Relaxed structures: Ni2P2S3Te3

Sheets with different numbers of (001) layers were taken from layered Ni2P2S3Te3, stacked as in the bulk. Indices refer to the conventional cell of the ordered crystal (Cm). Each sheet stands free in vacuum, and its atoms and in-plane lattice relaxed.

A sheet of Ni2P2S3Te3 (Cm), 1 layer, relaxed in rev-vdW-DF2 (VASP):
10
Lattice="6.1901 0 0 -3.0951 5.64 0 0 0 16.2337" pbc="T T F"
Te 3.962 0 6.49
S 1.26 1.733 6.57
S -1.835 3.907 6.57
P 0.268 0 7.016
Ni 2.938 1.626 8.154
Ni -0.157 4.014 8.154
P 0.129 0 9.251
Te 4.947 2.169 9.578
Te 1.852 3.471 9.578
S 2.112 0 9.716

A sheet of Ni2P2S3Te3 (Cm), 2 layers, relaxed in rev-vdW-DF2 (VASP):
20
Lattice="6.1971 0 0 -3.0985 5.6395 0 0 0 22.565" pbc="T T F"
Te 3.969 0 6.47
S 1.243 1.736 6.559
S -1.856 3.903 6.559
P 0.258 0 7.019
Ni 2.933 1.63 8.129
Ni -0.165 4.009 8.129
P 0.109 0 9.25
Te 4.936 2.192 9.565
Te 1.838 3.448 9.565
S 2.108 0 9.698
Te 5.793 0 12.846
S 3.117 1.736 12.908
S 0.018 3.903 12.908
P 2.115 0 13.331
Ni 4.755 1.607 14.524
Ni 1.657 4.032 14.524
P 1.955 0 15.562
Te 0.58 2.156 15.921
Te 3.679 3.484 15.921
S 3.931 0 16.08
